Relaxed structures: Au3Ag2

Films of Au3Ag2 with (110) faces were cut to different thicknesses. Each has the bulk's composition, and bare surfaces. Indices refer to the conventional cell of the ordered crystal (P4/m). On the cubic axes of the simpler crystal in which Ag and Au aren't told apart, (110) is of the type {210}. The in-plane lattice was held at the bulk's, and all atoms relaxed.

Au3Ag2 (P4/m), relaxed in PBEsol:
{"group": "P4/m", "cell": {"a": 6.409, "c": 4.093}, "sites": [["Ag", "4j", 0.2003, 0.4008, 0], ["Au", "1a", 0, 0, 0], ["Au", "1d", 0.5, 0.5, 0.5], ["Au", "4k", 0.1004, 0.6993, 0.5]]}

The (110) surface of Au3Ag2 (P4/m), 4.5 Å film, relaxed in r2SCAN:
10
Lattice="4.1267 0 0 0 9.1792 0 0 0 16.6174" pbc="T T F"
Ag 0 0.901 6.667
Au 2.063 5.37 6.687
Au 2.063 2.634 7.315
Ag 0 7.282 7.252
Au 2.063 0 8.309
Au 0 4.59 8.309
Au 2.063 6.545 9.302
Ag 0 1.898 9.366
Au 2.063 3.809 9.931
Ag 0 8.278 9.95

The (110) surface of Au3Ag2 (P4/m), 4.5 Å film, relaxed in PBEsol:
10
Lattice="4.0927 0 0 0 9.0637 0 0 0 16.6174" pbc="T T F"
Ag 0 0.899 6.68
Au 2.046 5.33 6.696
Au 2.046 2.623 7.328
Ag 0 7.201 7.282
Au 2.046 0 8.309
Au 0 4.532 8.309
Ag 0 1.863 9.335
Au 2.046 6.441 9.289
Au 2.046 3.733 9.921
Ag 0 8.165 9.937

The (110) surface of Au3Ag2 (P4/m), 9.0 Å film, relaxed in r2SCAN:
20
Lattice="4.1267 0 0 0 9.1792 0 0 0 21.127" pbc="T T F"
Ag 0 0.948 6.549
Au 2.063 5.427 6.66
Au 2.063 2.67 7.324
Ag 0 7.282 7.255
Au 2.063 9.093 8.136
Au 0 4.481 8.244
Ag 0 1.815 9.214
Au 2.063 6.464 9.228
Au 2.063 3.692 10.137
Ag 0 8.279 10.074
Au 2.063 0.898 10.99
Ag 0 5.49 11.053
Ag 0 2.775 11.913
Au 2.063 7.305 11.899
Au 0 0.109 12.883
Au 2.063 4.676 12.991
Au 2.063 1.919 13.803
Ag 0 6.487 13.872
Au 2.063 8.342 14.467
Ag 0 3.642 14.578

The (110) surface of Au3Ag2 (P4/m), 9.0 Å film, relaxed in PBEsol:
20
Lattice="4.0927 0 0 0 9.0637 0 0 0 21.127" pbc="T T F"
Ag 0 0.943 6.601
Au 2.046 5.378 6.692
Ag 0 7.205 7.307
Au 2.046 2.657 7.381
Au 2.046 8.993 8.184
Au 0 4.447 8.274
Ag 0 1.8 9.229
Au 2.046 6.377 9.243
Au 2.046 3.647 10.146
Ag 0 8.17 10.08
Au 2.046 0.885 10.981
Ag 0 5.425 11.047
Ag 0 2.732 11.898
Au 2.046 7.219 11.884
Au 0 0.085 12.853
Au 2.046 4.602 12.943
Au 2.046 1.875 13.746
Ag 0 6.391 13.82
Au 2.046 8.218 14.435
Ag 0 3.589 14.526

The (110) surface of Au3Ag2 (P4/m), 13.5 Å film, relaxed in r2SCAN:
30
Lattice="4.1267 0 0 0 9.1792 0 0 0 25.6366" pbc="T T F"
Ag 0 0.941 6.522
Au 2.063 5.43 6.606
Ag 0 7.285 7.208
Au 2.063 2.665 7.296
Au 2.063 9.1 8.118
Au 0 4.48 8.194
Ag 0 1.811 9.184
Au 2.063 6.464 9.184
Ag 0 8.274 10.018
Au 2.063 3.678 10.079
Au 2.063 0.914 10.989
Ag 0 5.504 10.972
Ag 0 2.752 11.909
Au 2.063 7.339 11.887
Au 0 0 12.818
Au 2.063 4.59 12.818
Au 2.063 1.84 13.749
Ag 0 6.428 13.728
Au 2.063 8.266 14.647
Ag 0 3.676 14.665
Ag 0 0.905 15.618
Au 2.063 5.501 15.558
Au 2.063 2.715 16.452
Ag 0 7.368 16.453
Au 0 4.699 17.442
Au 2.063 0.079 17.518
Au 2.063 6.514 18.341
Ag 0 1.894 18.428
Au 2.063 3.749 19.03
Ag 0 8.238 19.114

The (110) surface of Au3Ag2 (P4/m), 13.5 Å film, relaxed in PBEsol:
30
Lattice="4.0927 0 0 0 9.0637 0 0 0 25.6366" pbc="T T F"
Ag 0 0.961 6.594
Au 2.046 5.407 6.668
Ag 0 7.235 7.289
Au 2.046 2.678 7.367
Au 0 4.47 8.25
Au 2.046 9.024 8.19
Ag 0 1.815 9.22
Au 2.046 6.396 9.228
Au 2.046 3.647 10.11
Ag 0 8.183 10.056
Au 2.046 0.912 11.003
Ag 0 5.448 10.999
Ag 0 2.724 11.915
Au 2.046 7.256 11.907
Au 0 0 12.818
Au 2.046 4.532 12.818
Au 2.046 1.808 13.729
Ag 0 6.34 13.722
Ag 0 3.616 14.637
Au 2.046 8.152 14.634
Au 2.046 5.417 15.527
Ag 0 0.881 15.581
Au 2.046 2.667 16.409
Ag 0 7.249 16.417
Au 2.046 0.04 17.446
Au 0 4.594 17.387
Ag 0 1.829 18.348
Au 2.046 6.386 18.27
Au 2.046 3.657 18.969
Ag 0 8.102 19.042

The (110) surface of Au3Ag2 (P4/m), 18.0 Å film, relaxed in r2SCAN:
40
Lattice="4.1267 0 0 0 9.1792 0 0 0 30.1462" pbc="T T F"
Ag 0 0.999 6.474
Au 2.063 5.489 6.568
Au 2.063 2.724 7.243
Ag 0 7.34 7.167
Au 0 4.528 8.15
Au 2.063 9.154 8.071
Ag 0 1.861 9.134
Au 2.063 6.515 9.14
Ag 0 8.321 9.976
Au 2.063 3.727 10.052
Au 2.063 0.949 10.929
Ag 0 5.541 10.922
Au 2.063 7.366 11.842
Ag 0 2.781 11.856
Au 0 0.016 12.769
Au 2.063 4.617 12.795
Au 2.063 1.851 13.7
Ag 0 6.435 13.689
Ag 0 3.676 14.61
Au 2.063 8.256 14.602
Ag 0 0.914 15.536
Au 2.063 5.513 15.545
Au 2.063 2.739 16.446
Ag 0 7.334 16.458
Au 0 4.574 17.377
Au 2.063 9.152 17.351
Ag 0 1.808 18.29
Au 2.063 6.403 18.304
Au 2.063 3.641 19.217
Ag 0 8.228 19.224
Au 2.063 0.862 20.094
Ag 0 5.448 20.17
Ag 0 2.728 21.012
Au 2.063 7.254 21.007
Au 0 0.062 21.996
Au 2.063 4.615 22.076
Au 2.063 1.865 22.903
Ag 0 6.428 22.979
Au 2.063 8.28 23.578
Ag 0 3.59 23.672

The (110) surface of Au3Ag2 (P4/m), 18.0 Å film, relaxed in PBEsol:
40
Lattice="4.0927 0 0 0 9.0637 0 0 0 30.1462" pbc="T T F"
Ag 0 1.037 6.566
Au 2.046 5.481 6.646
Au 2.046 2.751 7.34
Ag 0 7.305 7.264
Au 2.046 0.029 8.16
Au 0 4.536 8.225
Ag 0 1.881 9.194
Au 2.046 6.461 9.202
Ag 0 8.244 10.033
Au 2.046 3.709 10.104
Au 2.046 0.959 10.968
Ag 0 5.497 10.971
Ag 0 2.769 11.889
Au 2.046 7.295 11.881
Au 0 0.033 12.793
Au 2.046 4.573 12.82
Au 2.046 1.834 13.71
Ag 0 6.362 13.705
Ag 0 3.629 14.614
Au 2.046 8.157 14.606
Ag 0 0.902 15.532
Au 2.046 5.438 15.54
Au 2.046 2.697 16.437
Ag 0 7.234 16.441
Au 2.046 9.023 17.326
Au 0 4.499 17.353
Ag 0 1.763 18.257
Au 2.046 6.301 18.265
Au 2.046 3.572 19.178
Ag 0 8.098 19.175
Au 2.046 0.823 20.042
Ag 0 5.352 20.113
Au 2.046 7.134 20.944
Ag 0 2.65 20.952
Au 0 9.06 21.921
Au 2.046 4.503 21.986
Au 2.046 1.78 22.806
Ag 0 6.29 22.882
Au 2.046 8.115 23.501
Ag 0 3.495 23.58
